Relaxed structures: Nb2VN3

A uniaxial stress strained Nb2VN3 along [1-100]. Positive strain is tensile. Indices refer to the conventional cell of the ordered crystal (R32). On the hexagonal axes of the simpler crystal in which V and Nb aren't told apart, [1-100] is of the type <11-20>. The atoms and the rest of the lattice relaxed, so that the only stress is the imposed one.

Nb2VN3 (R32), +0.8% uniaxial strain along [1-100], relaxed in r2SCAN (VASP):
{"group": "C2", "cell": {"a": 6.313, "b": 4.996, "c": 4.042, "beta": 106.36}, "sites": [["N", "2b", 0, 0.1648, 0.5], ["N", "4c", 0.1672, 0.6673, 0.835], ["Nb", "4c", 0.1687, 0.5003, 0.3307], ["V", "2a", 0, 0, 0]]}

Nb2VN3 (R32), +0.8% uniaxial strain along [1-100], relaxed in PBEsol (VASP):
{"group": "C2", "cell": {"a": 6.271, "b": 4.962, "c": 4.015, "beta": 106.34}, "sites": [["N", "2b", 0, 0.1639, 0.5], ["N", "4c", 0.1677, 0.6676, 0.8358], ["Nb", "4c", 0.1684, 0.5004, 0.331], ["V", "2a", 0, 0.0001, 0]]}

Nb2VN3 (R32), +1.6% uniaxial strain along [1-100], relaxed in r2SCAN (VASP):
{"group": "C2", "cell": {"a": 6.32, "b": 4.982, "c": 4.057, "beta": 105.9}, "sites": [["N", "2b", 0, 0.1647, 0.5], ["N", "4c", 0.1669, 0.6671, 0.835], ["Nb", "4c", 0.1686, 0.5006, 0.3302], ["V", "2a", 0, 0.9999, 0]]}

Nb2VN3 (R32), +1.6% uniaxial strain along [1-100], relaxed in PBEsol (VASP):
{"group": "C2", "cell": {"a": 6.277, "b": 4.948, "c": 4.03, "beta": 105.88}, "sites": [["N", "2b", 0, 0.1637, 0.5], ["N", "4c", 0.1674, 0.6674, 0.8358], ["Nb", "4c", 0.1683, 0.5007, 0.3305], ["V", "2a", 0, 0.0001, 0]]}

Nb2VN3 (R32), +2.4% uniaxial strain along [1-100], relaxed in r2SCAN (VASP):
{"group": "C2", "cell": {"a": 6.326, "b": 4.969, "c": 4.072, "beta": 105.45}, "sites": [["N", "2b", 0, 0.1645, 0.5], ["N", "4c", 0.1666, 0.667, 0.8349], ["Nb", "4c", 0.1685, 0.5008, 0.3297], ["V", "2a", 0, 0.9999, 0]]}

Nb2VN3 (R32), +2.4% uniaxial strain along [1-100], relaxed in PBEsol (VASP):
{"group": "C2", "cell": {"a": 6.284, "b": 4.935, "c": 4.045, "beta": 105.42}, "sites": [["N", "2b", 0, 0.1635, 0.5], ["N", "4c", 0.1671, 0.6671, 0.8358], ["Nb", "4c", 0.1682, 0.5011, 0.33], ["V", "2a", 0, 0.0002, 0]]}

Nb2VN3 (R32), +2.4% uniaxial strain along [1-100], other dimensions held, relaxed in r2SCAN (VASP):
{"group": "C2", "cell": {"a": 6.341, "b": 5.008, "c": 4.078, "beta": 105.61}, "sites": [["N", "2b", 0, 0.165, 0.5], ["N", "4c", 0.1667, 0.667, 0.8347], ["Nb", "4c", 0.1687, 0.5006, 0.33], ["V", "2a", 0, 0.9998, 0]]}

Nb2VN3 (R32), +2.4% uniaxial strain along [1-100], other dimensions held, relaxed in PBEsol (VASP):
{"group": "C2", "cell": {"a": 6.297, "b": 4.976, "c": 4.05, "beta": 105.56}, "sites": [["N", "2b", 0, 0.164, 0.5], ["N", "4c", 0.1671, 0.6673, 0.8355], ["Nb", "4c", 0.1684, 0.5007, 0.3303], ["V", "2a", 0, 0, 0]]}
